Relaxed structures: Cu3In2AlO6

Biaxial strain was applied to Cu3In2AlO6 in the (010) plane. Positive strain is tensile. Indices refer to the conventional cell of the ordered crystal (C2/m). On the hexagonal axes of the simpler crystal in which Al and In aren't told apart, (010) is of the type {11-20}. The atoms and the rest of the lattice relaxed, so that the only stress is the imposed one.

Cu3In2AlO6 (C2/m), +1.5% biaxial strain in the (010) plane, relaxed in PBEsol (GPAW):
{"group": "C2/m", "cell": {"a": 15.105, "b": 3.085, "c": 6.852, "beta": 108.97}, "sites": [["Al", "2c", 0, 0, 0.5], ["Cu", "2a", 0, 0, 0], ["Cu", "4i", 0.1537, 0.5, 0.3171], ["In", "4i", 0.1641, 0.5, 0.8217], ["O", "4i", 0.0605, 0, 0.7978], ["O", "4i", 0.082, 0.5, 0.4922], ["O", "4i", 0.2329, 0.5, 0.1588]]}

Cu3In2AlO6 (C2/m), +3% biaxial strain in the (010) plane, relaxed in PBEsol (GPAW):
{"group": "C2/m", "cell": {"a": 15.328, "b": 3.05, "c": 6.953, "beta": 108.97}, "sites": [["Al", "2c", 0, 0, 0.5], ["Cu", "2a", 0, 0, 0], ["Cu", "4i", 0.1532, 0.5, 0.3168], ["In", "4i", 0.1642, 0.5, 0.822], ["O", "4i", 0.0604, 0, 0.7984], ["O", "4i", 0.0822, 0.5, 0.4928], ["O", "4i", 0.2321, 0.5, 0.1587]]}

Cu3In2AlO6 (C2/m), +4.5% biaxial strain in the (010) plane, relaxed in PBEsol (GPAW):
{"group": "C2/m", "cell": {"a": 15.551, "b": 3.018, "c": 7.055, "beta": 108.97}, "sites": [["Al", "2c", 0, 0, 0.5], ["Cu", "2a", 0, 0, 0], ["Cu", "4i", 0.1525, 0.5, 0.3163], ["In", "4i", 0.1643, 0.5, 0.8222], ["O", "4i", 0.0606, 0, 0.7992], ["O", "4i", 0.0821, 0.5, 0.4928], ["O", "4i", 0.2316, 0.5, 0.1588]]}

Cu3In2AlO6 (C2/m), +4.5% biaxial strain in the (010) plane, other dimensions held, relaxed in PBEsol (GPAW):
{"group": "C2/m", "cell": {"a": 15.551, "b": 3.127, "c": 7.055, "beta": 108.97}, "sites": [["Al", "2c", 0, 0, 0.5], ["Cu", "2a", 0, 0, 0], ["Cu", "4i", 0.1535, 0.5, 0.317], ["In", "4i", 0.1643, 0.5, 0.8219], ["O", "4i", 0.0616, 0, 0.7984], ["O", "4i", 0.082, 0.5, 0.4924], ["O", "4i", 0.233, 0.5, 0.1591]]}
